Relaxed structures: TiNbN2

Films of TiNbN2 with (001) faces were cut to different thicknesses. Each has the bulk's composition, and bare surfaces. The in-plane lattice was held at the bulk's, and all atoms relaxed.

The (001) surface of TiNbN2 (I41/amd), 4.3 Å film, relaxed in PBE (VASP):
8
Lattice="4.341 0 0 0 4.341 0 0 0 15.2475" pbc="T T F"
N 0 0 6.429
N 2.17 2.17 6.459
Nb 2.17 0 6.663
Ti 0 2.17 6.672
Nb 0 0 8.584
Ti 2.17 2.17 8.576
N 2.17 0 8.818
N 0 2.17 8.789

The (001) surface of TiNbN2 (I41/amd), 6.5 Å film, relaxed in PBE (VASP):
12
Lattice="4.341 0 0 0 4.341 0 0 0 17.4148" pbc="T T F"
N 0 0 6.414
N 2.17 2.17 6.476
Nb 2.17 0 6.701
Ti 0 2.17 6.701
Nb 0 0 8.707
N 0 2.17 8.665
Ti 2.17 2.17 8.707
N 2.17 0 8.75
Ti 2.17 0 10.714
Nb 0 2.17 10.714
N 2.17 2.17 10.939
N 0 0 11.001

The (001) surface of TiNbN2 (I41/amd), 8.7 Å film, relaxed in PBE (VASP):
16
Lattice="4.341 0 0 0 4.341 0 0 0 19.5822" pbc="T T F"
N 0 0 6.362
N 2.17 2.17 6.443
Ti 0 2.17 6.645
Nb 2.17 0 6.651
Nb 0 0 8.633
Ti 2.17 2.17 8.63
N 0 2.17 8.699
N 2.17 0 8.75
N 2.17 2.17 10.832
N 0 0 10.883
Nb 0 2.17 10.95
Ti 2.17 0 10.952
Ti 0 0 12.937
Nb 2.17 2.17 12.932
N 2.17 0 13.139
N 0 2.17 13.22
